Orthorhombic SnSi7C8 from first principles

The starting structure is that of SiC (F-43m), with 1/8 of the Si replaced by Sn in one ordered arrangement.

The geometry is from HSE06 (our DFT code, 420 eV cutoff) under symmetry constraints. Values from r2SCAN (our DFT code) and r2SCAN+SOC (our DFT code) follow a separate relaxation.

Computing times, on virtual CPUs of a shared AMD EPYC server
Method | k-points | One run
HSE06 (our DFT code) | 8×4×3 | 78 s on 2 CPUs
HSE06 (VASP) | 4×2×2 | not given
r2SCAN (our DFT code) | 8×4×3 | 55 s on 1 CPU
r2SCAN+SOC (our DFT code) | 8×4×3 | 1.7 min on 1 CPU
HISS+SOC (our DFT code) | 4×2×2 | 2.3 min on 4 CPUs
One run is the wall time to compute the 16-atom cell from scratch, at fixed geometry with those k-points, plus any analysis of its bands, orbitals and charges, which differs between methods. Semilocal runs correct the energies, forces and stresses of HSE06 (VASP) and HISS+SOC (our DFT code) for a coarse k-mesh, and a single run's time leaves them out.

The formation energy's elemental references include diamond-cubic C.

Formation energy (eV/atom): HSE06 gives −0.111, r2SCAN gives −0.163, r2SCAN+SOC gives −0.163

At 0 K, PBEsol in our DFT code finds no imaginary vibration at the zone centre.

The crystal is orthorhombic (Pmm2). Its primitive cell in POSCAR format:
SnSi7C8
1.0
3.1313 0 0
0 -6.2753 0
0 0 -8.8771
C Si Sn
8 7 1
Direct
0 0 0.0005
0.5 0.7294 0.7638
0 0 0.471
0 0.5 0.5005
0.5 0.7461 0.2457
0.5 0.2539 0.2457
0 0.5 0.0069
0.5 0.2706 0.7638
0 0.7454 0.3668
0.5 0 0.1248
0.5 0.5 0.1251
0 0.7426 0.883
0 0.2574 0.883
0.5 0.5 0.6283
0 0.2546 0.3668
0.5 0 0.6242

Si has 4 C at 1.85 to 1.94 Å; Sn has 4 C at 2.07 to 2.10 Å.